Tetragonal Sr3Ta2SnO9 from first principles

Sr3Ta2SnO9 was derived from Sr3Ru2SnO9 (P4/mmm; itself made from SrRuO3 by substitution) by replacing Ru by Ta.

How was it computed?
VASP relaxed the cell in PBE, with PBE PAW potentials (O, Sr_sv, Sn_d, Ta_pv), a 520 eV cutoff, Gaussian smearing of 0.1 eV. A copy was also relaxed with the machine-learned potential MACE-MPA-0.

Computing times, on virtual CPUs of a shared server
Method | k-points | One run
PBE (VASP) | 8×8×3 | 3.4 min on 2 CPUs
MACE-MPA-0 | n/a | under 1 s on 1 CPU
One run is the wall time to compute the 15-atom cell from scratch, at fixed geometry with those k-points, plus any analysis of its bands, orbitals and charges, which differs between methods.

A machine-learned potential finds that this structure, once disturbed, distorts and gains at least 7 meV per atom. The density of states is a broadened average over interpolated bands, and can be 20% or more from the value at the Fermi level itself.

Where are the atoms?
The crystal is tetragonal (P4/mmm). Its primitive cell in extended XYZ format, in Å:
15
Lattice="0 -2.8864 2.8864 0 2.8864 2.8864 -12.397 0 0" pbc="T T T"
O 0 -1.443 1.443
O -2.141 0 0
O 0 1.443 1.443
O -4.185 -1.443 1.443
O -6.198 0 0
O -4.185 1.443 1.443
O -8.212 -1.443 1.443
O -10.256 0 0
O -8.212 1.443 1.443
Sr -2.037 0 2.886
Sr -6.198 0 2.886
Sr -10.36 0 2.886
Ta -4.179 0 0
Ta -8.218 0 0
Sn 0 0 0

What does the calculation predict?
Method | Formation energy (eV/atom) | Volume per atom (Å³) | Bulk modulus (GPa) | Density of states within 0.4 eV of E_F (states/eV per atom)
PBE | −2.637 | 13.77 | n/a | 0.20
MACE-MPA-0 | −2.794 | 13.65 | 140 | n/a

It has no band gap in PBE, and the states at the Fermi level are mainly Ta d.

What is known of its stability?
At 0 K, MACE-MPA-0 finds it unstable, with imaginary vibration in a supercell of 60 atoms (down to 188i cm⁻¹).